Relaxed structures: HfTeSe4

Sheets with different numbers of (100) layers were taken from layered HfTeSe4, stacked as in the bulk. Indices refer to the conventional cell of the ordered crystal (C2/m). Each sheet stands free in vacuum, and its atoms and in-plane lattice relaxed.

HfTeSe4 (C2/m), relaxed in HSE06+D3 (VASP):
{"group": "C2/m", "cell": {"a": 14.191, "b": 3.816, "c": 6.756, "beta": 117.99}, "sites": [["Hf", "2a", 0, 0, 0], ["Se", "4i", 0.1222, 0.5, 0.281], ["Se", "4i", 0.1263, 0, 0.8056], ["Te", "2d", 0, 0.5, 0.5]]}

A sheet of HfTeSe4 (C2/m), 1 layer, relaxed in r2SCAN+D3(BJ) (our DFT code):
6
Lattice="6.789 0 0 0 3.841 0 0 0 16.2813" pbc="T T F"
Se 2.158 0 6.547
Se 5.706 1.921 6.6
Hf 0 0 8.141
Te 3.395 1.921 8.141
Se 4.631 0 9.734
Se 1.083 1.921 9.681

A sheet of HfTeSe4 (C2/m), 1 layer, relaxed in rVV10 (our DFT code):
6
Lattice="6.892 0 0 0 3.8988 0 0 0 16.2813" pbc="T T F"
Se 2.177 0 6.512
Se 5.807 1.949 6.57
Hf 0 0 8.141
Te 3.446 1.949 8.141
Se 1.085 1.949 9.711
Se 4.715 0 9.77

A sheet of HfTeSe4 (C2/m), 1 layer, relaxed in HSE06+D3 (VASP):
6
Lattice="6.7577 0 0 0 3.8196 0 0 0 16.2813" pbc="T T F"
Se 2.154 0 6.56
Se 5.674 1.91 6.605
Hf 0 0 8.141
Te 3.379 1.91 8.141
Se 4.604 0 9.722
Se 1.084 1.91 9.676

A sheet of HfTeSe4 (C2/m), 1 layer, relaxed in optB88-vdW (CP2K):
6
Lattice="6.8551 0 0 0 3.8678 0 0 0 16.2813" pbc="T T F"
Se 2.142 0 6.507
Se 5.794 1.934 6.571
Hf 0 0 8.141
Te 3.428 1.934 8.141
Se 1.061 1.934 9.71
Se 4.713 0 9.774

A sheet of HfTeSe4 (C2/m), 2 layers, relaxed in r2SCAN+D3(BJ) (our DFT code):
12
Lattice="6.7889 0 0 0 3.8376 0 0 0 22.366" pbc="T T F"
Se 2.154 0 6.505
Se 5.708 1.919 6.563
Hf 0.001 0 8.111
Te 3.394 1.919 8.093
Se 1.087 1.919 9.641
Se 4.627 0 9.7
Se 2.358 0 12.725
Se 5.606 1.919 12.666
Te 0.05 0 14.273
Hf 3.444 1.919 14.255
Se 4.525 0 15.803
Se 1.29 1.919 15.861

A sheet of HfTeSe4 (C2/m), 2 layers, relaxed in rVV10 (our DFT code):
12
Lattice="6.9037 0 0 0 3.8992 0 0 0 22.366" pbc="T T F"
Se 2.179 0 6.497
Se 5.821 1.95 6.561
Hf 0.005 0 8.131
Te 3.451 1.95 8.124
Se 1.091 1.95 9.697
Se 4.723 0 9.768
Se 5.683 1.95 12.598
Se 2.411 0 12.669
Te 0.052 0 14.242
Hf 3.498 1.95 14.235
Se 4.585 0 15.805
Se 1.323 1.95 15.869

A sheet of HfTeSe4 (C2/m), 2 layers, relaxed in HSE06+D3 (VASP):
12
Lattice="6.7587 0 0 0 3.8191 0 0 0 22.366" pbc="T T F"
Se 2.155 0 6.446
Se 5.676 1.91 6.494
Hf 0.001 0 8.035
Te 3.38 1.91 8.022
Se 4.602 0 9.61
Se 1.087 1.91 9.561
Se 2.342 0 12.805
Se 5.586 1.91 12.756
Te 0.049 0 14.344
Hf 3.428 1.91 14.331
Se 4.512 0 15.872
Se 1.275 1.91 15.92

A sheet of HfTeSe4 (C2/m), 2 layers, relaxed in optB88-vdW (CP2K):
12
Lattice="6.8708 0 0 0 3.8715 0 0 0 22.366" pbc="T T F"
Se 2.142 0 6.468
Se 5.812 1.936 6.541
Hf 0.005 0 8.113
Te 3.435 1.936 8.096
Se 4.719 0 9.742
Se 1.069 1.936 9.673
Se 5.638 1.936 12.624
Se 2.417 0 12.693
Te 0.051 0 14.27
Hf 3.481 1.936 14.253
Se 4.545 0 15.825
Se 1.344 1.936 15.898

A sheet of HfTeSe4 (C2/m), 3 layers, relaxed in r2SCAN+D3(BJ) (our DFT code):
18
Lattice="6.7892 0 0 0 3.8367 0 0 0 28.4508" pbc="T T F"
Se 2.152 0 6.47
Se 5.706 1.918 6.528
Hf 6.787 0 8.077
Te 3.391 1.918 8.058
Se 1.085 1.918 9.606
Se 4.625 0 9.665
Se 5.603 1.918 12.626
Se 2.36 0 12.689
Te 0.05 0 14.225
Hf 3.445 1.918 14.225
Se 4.529 0 15.762
Se 1.286 1.918 15.825
Se 2.264 0 18.786
Se 5.804 1.918 18.844
Hf 0.102 0 20.374
Te 3.498 1.918 20.393
Se 1.183 1.918 21.923
Se 4.737 0 21.981

A sheet of HfTeSe4 (C2/m), 3 layers, relaxed in rVV10 (our DFT code):
18
Lattice="6.9109 0 0 0 3.8994 0 0 0 28.4508" pbc="T T F"
Se 2.177 0 6.504
Se 5.824 1.95 6.568
Hf 0.001 0 8.137
Te 3.45 1.95 8.131
Se 1.089 1.95 9.702
Se 4.725 0 9.774
Se 5.688 1.95 12.583
Se 2.418 0 12.66
Te 0.051 0 14.225
Hf 3.506 1.95 14.225
Se 4.595 0 15.791
Se 1.325 1.95 15.868
Se 2.287 0 18.677
Se 5.923 1.95 18.748
Hf 0.101 0 20.314
Te 3.562 1.95 20.32
Se 4.836 0 21.947
Se 1.189 1.95 21.883

A sheet of HfTeSe4 (C2/m), 3 layers, relaxed in HSE06+D3 (VASP):
18
Lattice="6.756 0 0 0 3.8165 0 0 0 28.4508" pbc="T T F"
Se 2.152 0 6.346
Se 5.674 1.908 6.394
Hf 0.001 0 7.936
Te 3.378 1.908 7.922
Se 4.601 0 9.511
Se 1.087 1.908 9.462
Se 5.582 1.908 12.643
Se 2.343 0 12.694
Te 0.05 0 14.225
Hf 3.428 1.908 14.225
Se 4.512 0 15.757
Se 1.273 1.908 15.808
Se 2.255 0 18.94
Se 5.769 1.908 18.989
Hf 0.099 0 20.515
Te 3.477 1.908 20.528
Se 4.703 0 22.105
Se 1.182 1.908 22.057

A sheet of HfTeSe4 (C2/m), 3 layers, relaxed in optB88-vdW (CP2K):
18
Lattice="6.8771 0 0 0 3.8728 0 0 0 28.4508" pbc="T T F"
Se 2.133 0 6.445
Se 5.81 1.936 6.52
Hf 6.872 0 8.094
Te 3.429 1.936 8.069
Se 1.064 1.936 9.65
Se 4.713 0 9.716
Se 5.639 1.936 12.584
Se 2.423 0 12.662
Te 0.051 0 14.225
Hf 3.489 1.936 14.225
Se 4.555 0 15.789
Se 1.34 1.936 15.867
Se 2.265 0 18.734
Se 5.914 1.936 18.801
Hf 0.106 0 20.357
Te 3.549 1.936 20.382
Se 1.169 1.936 21.931
Se 4.845 0 22.006
